Relaxed structures: Hf4CN3

Biaxial strain was applied to Hf4CN3 in the (001) plane. Positive strain is tensile. The atoms and the rest of the lattice relaxed, so that the only stress is the imposed one.

Hf4CN3 (Pm-3m), relaxed in PBEsol (GPAW):
{"group": "Pm-3m", "cell": {"a": 4.535}, "sites": [["C", "1b", 0.5, 0.5, 0.5], ["Hf", "1a", 0, 0, 0], ["Hf", "3c", 0, 0.5, 0.5], ["N", "3d", 0, 0, 0.5]]}

Hf4CN3 (Pm-3m), relaxed in rev-vdW-DF2 (CP2K):
{"group": "Pm-3m", "cell": {"a": 4.541}, "sites": [["C", "1b", 0.5, 0.5, 0.5], ["Hf", "1a", 0, 0, 0], ["Hf", "3c", 0, 0.5, 0.5], ["N", "3d", 0, 0, 0.5]]}

Hf4CN3 (Pm-3m), -1% biaxial strain in the (001) plane, relaxed in r2SCAN (VASP):
{"group": "P4/mmm", "cell": {"a": 4.496, "c": 4.56}, "sites": [["C", "1c", 0.5, 0.5, 0], ["Hf", "1b", 0, 0, 0.5], ["Hf", "1d", 0.5, 0.5, 0.5], ["Hf", "2f", 0, 0.5, 0], ["N", "1a", 0, 0, 0], ["N", "2e", 0, 0.5, 0.5]]}

Hf4CN3 (Pm-3m), -1% biaxial strain in the (001) plane, relaxed in PBEsol (GPAW):
{"group": "P4/mmm", "cell": {"a": 4.489, "c": 4.552}, "sites": [["C", "1c", 0.5, 0.5, 0], ["Hf", "1b", 0, 0, 0.5], ["Hf", "1d", 0.5, 0.5, 0.5], ["Hf", "2f", 0, 0.5, 0], ["N", "1a", 0, 0, 0], ["N", "2e", 0, 0.5, 0.5]]}

Hf4CN3 (Pm-3m), -0.5% biaxial strain in the (001) plane, relaxed in r2SCAN (VASP):
{"group": "P4/mmm", "cell": {"a": 4.519, "c": 4.551}, "sites": [["C", "1c", 0.5, 0.5, 0], ["Hf", "1b", 0, 0, 0.5], ["Hf", "1d", 0.5, 0.5, 0.5], ["Hf", "2f", 0, 0.5, 0], ["N", "1a", 0, 0, 0], ["N", "2e", 0, 0.5, 0.5]]}

Hf4CN3 (Pm-3m), -0.5% biaxial strain in the (001) plane, relaxed in PBEsol (GPAW):
{"group": "P4/mmm", "cell": {"a": 4.512, "c": 4.543}, "sites": [["C", "1c", 0.5, 0.5, 0], ["Hf", "1b", 0, 0, 0.5], ["Hf", "1d", 0.5, 0.5, 0.5], ["Hf", "2f", 0, 0.5, 0], ["N", "1a", 0, 0, 0], ["N", "2e", 0, 0.5, 0.5]]}

Hf4CN3 (Pm-3m), +0.5% biaxial strain in the (001) plane, relaxed in r2SCAN (VASP):
{"group": "P4/mmm", "cell": {"a": 4.564, "c": 4.532}, "sites": [["C", "1c", 0.5, 0.5, 0], ["Hf", "1b", 0, 0, 0.5], ["Hf", "1d", 0.5, 0.5, 0.5], ["Hf", "2f", 0, 0.5, 0], ["N", "1a", 0, 0, 0], ["N", "2e", 0, 0.5, 0.5]]}

Hf4CN3 (Pm-3m), +0.5% biaxial strain in the (001) plane, relaxed in PBEsol (GPAW):
{"group": "P4/mmm", "cell": {"a": 4.557, "c": 4.526}, "sites": [["C", "1c", 0.5, 0.5, 0], ["Hf", "1b", 0, 0, 0.5], ["Hf", "1d", 0.5, 0.5, 0.5], ["Hf", "2f", 0, 0.5, 0], ["N", "1a", 0, 0, 0], ["N", "2e", 0, 0.5, 0.5]]}

Hf4CN3 (Pm-3m), +1% biaxial strain in the (001) plane, relaxed in r2SCAN (VASP):
{"group": "P4/mmm", "cell": {"a": 4.587, "c": 4.523}, "sites": [["C", "1c", 0.5, 0.5, 0], ["Hf", "1b", 0, 0, 0.5], ["Hf", "1d", 0.5, 0.5, 0.5], ["Hf", "2f", 0, 0.5, 0], ["N", "1a", 0, 0, 0], ["N", "2e", 0, 0.5, 0.5]]}

Hf4CN3 (Pm-3m), +1% biaxial strain in the (001) plane, relaxed in PBEsol (GPAW):
{"group": "P4/mmm", "cell": {"a": 4.58, "c": 4.517}, "sites": [["C", "1c", 0.5, 0.5, 0], ["Hf", "1b", 0, 0, 0.5], ["Hf", "1d", 0.5, 0.5, 0.5], ["Hf", "2f", 0, 0.5, 0], ["N", "1a", 0, 0, 0], ["N", "2e", 0, 0.5, 0.5]]}

Hf4CN3 (Pm-3m), +1% biaxial strain in the (001) plane, relaxed in rev-vdW-DF2 (CP2K):
{"group": "P4/mmm", "cell": {"a": 4.586, "c": 4.523}, "sites": [["C", "1c", 0.5, 0.5, 0], ["Hf", "1b", 0, 0, 0.5], ["Hf", "1d", 0.5, 0.5, 0.5], ["Hf", "2f", 0, 0.5, 0], ["N", "1a", 0, 0, 0], ["N", "2e", 0, 0.5, 0.5]]}

Hf4CN3 (Pm-3m), +1% biaxial strain in the (001) plane, other dimensions held, relaxed in r2SCAN (VASP):
{"group": "P4/mmm", "cell": {"a": 4.587, "c": 4.542}, "sites": [["C", "1c", 0.5, 0.5, 0], ["Hf", "1b", 0, 0, 0.5], ["Hf", "1d", 0.5, 0.5, 0.5], ["Hf", "2f", 0, 0.5, 0], ["N", "1a", 0, 0, 0], ["N", "2e", 0, 0.5, 0.5]]}

Hf4CN3 (Pm-3m), +1% biaxial strain in the (001) plane, other dimensions held, relaxed in PBEsol (GPAW):
{"group": "P4/mmm", "cell": {"a": 4.58, "c": 4.535}, "sites": [["C", "1c", 0.5, 0.5, 0], ["Hf", "1b", 0, 0, 0.5], ["Hf", "1d", 0.5, 0.5, 0.5], ["Hf", "2f", 0, 0.5, 0], ["N", "1a", 0, 0, 0], ["N", "2e", 0, 0.5, 0.5]]}
